Computed properties of AcLaTl2S4 (P2/m)

This crystal was modelled from AcLaTl2Se4 (P2/m) by replacing Se by S.

Method
HSE06: hybrid DFT (our DFT code), gave the structure
r2SCAN: meta-GGA DFT (our DFT code), relaxed for itself
MACE-MPA-0: machine-learned potential, relaxed for itself

Computing times, on virtual CPUs of a shared AMD EPYC server
Method | k-points | One run
HSE06 (our DFT code) | 2×4×2 | 91 s on 1 CPU
r2SCAN (our DFT code) | 4×6×4 | 1.7 min on 1 CPU
LAK (VASP) | 4×6×4 | not given
HSE12s (our DFT code) | 2×4×2 | 2.2 min on 1 CPU
MACE-MPA-0 | n/a | under 1 s on 1 CPU
One run is the wall time to compute the 8-atom cell from scratch, at fixed geometry with those k-points, plus any analysis of its bands, orbitals and charges, which differs between methods. Semilocal runs correct the energies, forces and stresses of HSE06 (our DFT code) and HSE12s (our DFT code) for a coarse k-mesh, and a single run's time leaves them out.

Spin-orbit coupling is left out of the properties listed below, though the crystal holds Ac and Tl. The formation energy's elemental references include the S8 molecule. The HSE06 k-mesh is coarse, which can put its gap about 0.05 eV off.

Structure
The crystal is monoclinic (P2/m). Its primitive cell in JSON:
{"lattice_angstrom": [[7.5342, 0.0, 0.0], [0.0, 4.3484, 0.0], [-2.5097, 0.0, 7.4464]], "species": ["S", "S", "S", "S", "La", "Tl", "Tl", "Ac"], "fractional": [[0.2288, 0.0, 0.7059], [0.7712, 0.0, 0.2941], [0.2567, 0.5, 0.291], [0.7433, 0.5, 0.709], [0.0, 0.5, 0.5], [0.0, 0.0, 0.0], [0.5, 0.5, 0.0], [0.5, 0.0, 0.5]]}

Ac has 6 S at 2.98 Å; La has 6 S at 2.91 to 2.92 Å; Tl has 6 S at 3.29 to 3.36 Å.

Properties
Property | HSE06 | r2SCAN | MACE-MPA-0
Band gap (eV) | 2.82 | 2.43 | n/a
Formation energy (eV/atom) | −1.669 | −1.757 | −1.523
Volume per atom (Å³) | 30.49 | 30.45 | 30.88
Bulk modulus (GPa) | n/a | n/a | 37
Harmonic-mean hole mass (m_e) | n/a | 0.43 | n/a
Shear modulus (GPa) | n/a | n/a | 19

In HSE06 the gap is indirect.

Stability
At 0 K, HSE06 finds no imaginary vibration at the zone centre.